Relaxed structures: ZrTiN2

In ZrTiN2, every Ti atom was replaced by V, Cr, Mo or Hf. Each began in the structure of ZrTiN2, and the atoms and the lattice relaxed within its symmetry.

ZrMoN2 (P4/mmm), held on the lattice of ZrTiN2, relaxed in PBEsol (GPAW):
{"group": "P4/mmm", "cell": {"a": 3.116, "c": 4.395}, "sites": [["Mo", "1d", 0.5, 0.5, 0.5], ["N", "1b", 0, 0, 0.5], ["N", "1c", 0.5, 0.5, 0], ["Zr", "1a", 0, 0, 0]]}
